Relaxed structures: NbWAsP3

Hydrostatic pressure was applied to NbWAsP3. The atoms and the lattice relaxed at each pressure.

NbWAsP3 (Cm), at 4 GPa, relaxed in PBEsol (GPAW):
{"group": "Cm", "cell": {"a": 8.741, "b": 3.189, "c": 7.503, "beta": 119.36}, "sites": [["As", "2a", 0.3984, 0, 0.1032], ["Nb", "2a", 0.1599, 0, 0.2048], ["P", "2a", 0.0944, 0.5, 0.8912], ["P", "2a", 0.1407, 0, 0.5297], ["P", "2a", 0.3665, 0.5, 0.4796], ["W", "2a", 0.3402, 0.5, 0.7914]]}

NbWAsP3 (Cm), at 8 GPa, relaxed in PBEsol (GPAW):
{"group": "Cm", "cell": {"a": 8.696, "b": 3.158, "c": 7.462, "beta": 119.35}, "sites": [["As", "2a", 0.3982, 0, 0.1041], ["Nb", "2a", 0.1598, 0, 0.2048], ["P", "2a", 0.0948, 0.5, 0.8906], ["P", "2a", 0.1401, 0, 0.5291], ["P", "2a", 0.3668, 0.5, 0.4798], ["W", "2a", 0.3403, 0.5, 0.7915]]}

NbWAsP3 (Cm), at 16 GPa, relaxed in PBEsol (GPAW):
{"group": "Cm", "cell": {"a": 8.618, "b": 3.106, "c": 7.388, "beta": 119.37}, "sites": [["As", "2a", 0.398, 0, 0.1059], ["Nb", "2a", 0.1597, 0, 0.2048], ["P", "2a", 0.0955, 0.5, 0.8895], ["P", "2a", 0.1392, 0, 0.5279], ["P", "2a", 0.3673, 0.5, 0.4803], ["W", "2a", 0.3403, 0.5, 0.7917]]}
